Crystal record: LiVNBr (P-6m2)

LiVNBr was derived from LiVNCl (P-6m2; itself made from LiNbO2 by substitution) by replacing Cl by Br.

We optimised the atoms and lattice with plane-wave PBE+D3(BJ) in VASP, keeping the symmetry.

Computing times, on virtual CPUs of a shared server
Method | k-points | One run
PBE+D3(BJ) (VASP) | 14×14×3 | 2.5 min on 2 CPUs
One run is the wall time to compute the 8-atom cell from scratch, at fixed geometry with those k-points, plus any analysis of its bands, orbitals and charges, which differs between methods.

A machine-learned potential finds that this structure, once disturbed, distorts and gains at least 64 meV per atom. The formation energy's elemental references include the Br2 molecule. The density of states is a broadened average over interpolated bands, and can be 20% or more from the value at the Fermi level itself. Bulk LiVNBr was computed with parallel spins. At its relaxed geometry under PBE+D3(BJ), one antiparallel start ends about 70 meV per magnetic atom higher, and no other order was tried.

The crystal is hexagonal (P-6m2). Its primitive cell in extended XYZ format, in Å:
8
Lattice="3.0171 0 0 -1.5086 2.6129 0 0 0 12.5792" pbc="T T T"
Li 0 0 10.474
Li 0 0 2.105
N 0 1.742 11.401
N 0 1.742 1.178
Br 1.509 0.871 4.469
Br 1.509 0.871 8.11
V 0 1.742 6.29
V 1.509 0.871 0

Property | PBE+D3(BJ)
Formation energy (eV/atom) | −0.667
Spin moment per atom (μB) | 0.10
Volume per atom (Å³) | 12.40
Density of states at E_F (states/eV per atom) | 0.42

It has no band gap in PBE+D3(BJ), and the states at the Fermi level are mainly V d.